Relaxed structures: InGaAl2O6

Biaxial strain was applied to InGaAl2O6 in the (10-10) plane. Positive strain is tensile. The atoms and the rest of the lattice relaxed, so that the only stress is the imposed one.

InGaAl2O6 (R3), -1% biaxial strain in the (10-10) plane, relaxed in PBE (VASP):
10
Lattice="-4.483 -2.5158 1.4859 -4.483 2.5165 1.4872 -4.4753 -0.0007 -2.9495" pbc="T T T"
O -7.89 -0.849 -1.508
O -5.587 1.102 -1.327
O -5.589 -1.688 -0.303
Al -11.496 -0.002 0.028
Al -8.71 0 0.009
Ga -4.73 0.005 0.018
In -1.837 0.009 -0.006
O -7.882 1.715 0.026
O -7.893 -0.873 1.523
O -5.592 0.582 1.656

InGaAl2O6 (R3), -2% biaxial strain in the (10-10) plane, relaxed in PBE (VASP):
10
Lattice="-4.4404 -2.4901 1.5054 -4.4404 2.4914 1.5077 -4.4247 -0.0013 -2.9656" pbc="T T T"
O -7.814 -0.843 -1.507
O -5.531 1.086 -1.327
O -5.535 -1.669 -0.301
Al -8.617 -0.001 0.019
Ga -4.684 0.011 0.037
In -1.805 0.018 -0.012
O -7.797 1.696 0.039
Al -11.382 -0.005 0.056
O -7.82 -0.865 1.552
O -5.543 0.573 1.683

InGaAl2O6 (R3), -3% biaxial strain in the (10-10) plane, relaxed in PBE (VASP):
10
Lattice="-4.3978 -2.4644 1.5256 -4.3978 2.4662 1.5286 -4.3741 -0.0018 -2.9835" pbc="T T T"
O -7.74 -0.837 -1.507
O -5.475 1.068 -1.33
O -5.48 -1.651 -0.3
Al -8.524 -0.002 0.029
In -1.773 0.028 -0.02
Al -11.267 -0.007 0.084
Ga -4.639 0.016 0.055
O -7.71 1.678 0.051
O -7.747 -0.857 1.581
O -5.493 0.564 1.711

InGaAl2O6 (R3), -3% biaxial strain in the (10-10) plane, other dimensions held, relaxed in PBE (VASP):
10
Lattice="-4.3899 -2.4653 1.4674 -4.3899 2.4653 1.4674 -4.3899 0 -2.9347" pbc="T T T"
O -7.74 -0.833 -1.512
O -5.486 1.074 -1.317
O -5.488 -1.646 -0.32
Al -11.262 -0.004 0.011
Al -8.528 -0.002 -0.008
Ga -4.623 0.007 0.013
In -1.774 0.015 -0.015
O -7.724 1.683 0.013
O -7.738 -0.851 1.501
O -5.486 0.557 1.634
